Triclinic NaMnGe3O8 from first principles

The starting structure is that of NaAlSi3O8 (P-1), with Al replaced by Mn, and Si replaced by Ge.

Method
VASP relaxed the atoms and the lattice in PBE+U, with PBE PAW potentials (O, Na_pv, Mn_pv, Ge_d), a 520 eV cutoff, Gaussian smearing of 0.05 eV, U = 3.9 eV on Mn d and 4×3×4 k-points along the computed cell's own vectors. r2SCAN was run once at that geometry, with no U, from the same starting spins. The spins are collinear and spin–orbit coupling is left out, so no moment has an orbital part. An atom's moment is the part within a sphere round it, so the atoms' moments needn't add up to the cell's. In a test, such moments on V to Ni lay typically 0.2 to 0.4 μB from measured ordered moments. In a test, a search of spin orders like the one below ended with antiparallel spins for three in four known antiferromagnets, and with parallel ones for seven in eight ferromagnets.

Computing times, on virtual CPUs of a shared server
Method | k-points | Work | Runs | Total CPU time
PBE+U (VASP) | 4×3×4 | 1 cell of 26 atoms, relaxed | 3 | 2.9 h
r2SCAN (VASP) | 4×3×4 | 1 cell of 26 atoms, fixed geometry | 1 | 2 h
A total includes any relaxation, mostly from another method's geometry, and further runs for band edges, spin states, other properties or references, whose cells and meshes can differ.

The PBE+U formation energy is against the pure elements, each relaxed by the same method but with no U on Mn. It includes the fitted corrections of Wang et al. (2021) that the Materials Project uses: −0.687 eV for each O and −1.668 eV for each Mn. In a test on known compounds, such values lay typically 0.05 eV per atom from measured enthalpies, and over 0.18 in one case of ten. It doesn't show whether the crystal is stable against other compounds.

Structure
The crystal is triclinic, P-1 (No. 2), with a = 7.389 Å, b = 7.605 Å, c = 8.079 Å, α = 114.4°, β = 105.7°, γ = 99.6°. These and the sites are of the conventional cell, and the computed one has 26 atoms.

Element | Site | Position | Spin moment in PBE+U (μB) | Spin moment in r2SCAN (μB)
O | 2i | 0.0451, 0.8906, 0.1154 | 0.02 | 0.04
O | 2i | 0.2892, 0.5578, 0.5749 | −0.01 | 0.00
O | 2i | 0.8775, 0.1091, 0.3654 | 0.01 | 0.04
O | 2i | 0.7523, 0.3448, 0.0659 | 0.00 | 0.00
O | 2i | 0.3531, 0.2952, 0.7407 | 0.00 | 0.02
O | 2i | 0.2371, 0.6871, 0.3039 | 0.00 | 0.00
O | 2i | 0.3498, 0.3089, 0.0961 | −0.01 | 0.02
O | 2i | 0.4495, 0.0577, 0.3039 | 0.00 | 0.00
Na | 2i | 0.1216, 0.2572, 0.2488 | 0.00 | 0.00
Mn | 2i | 0.1835, 0.1725, 0.8262 | 3.80 | 3.65
Ge | 2i | 0.2594, 0.8207, 0.1708 | 0.00 | 0.00
Ge | 2i | 0.7005, 0.2112, 0.4389 | 0.01 | 0.01
Ge | 2i | 0.6025, 0.4470, 0.1992 | 0.01 | 0.02

Results
Net spin moment of the 26-atom cell: PBE+U gives 8.00 μB, r2SCAN gives 8.00 μB
Formation energy: PBE+U gives −2.049 eV/atom
Volume: PBE+U gives 14.51 Å³ per atom

In PBE+U the state given has parallel spins, and a gap at the computed k-points. Its spins started with sizes of 5 μB on Mn. The crystal was first relaxed from a start with parallel spins, and one other pattern of signs was then tried at that geometry. The first state is the one given. The other had antiparallel spins that cancel, and lay within 1 meV per atom of Mn of it, above or below. So small a difference leaves the true order open. The relaxation kept the symmetry of the atoms and their starting spins. Any distortions of under 0.02 Å were then averaged out.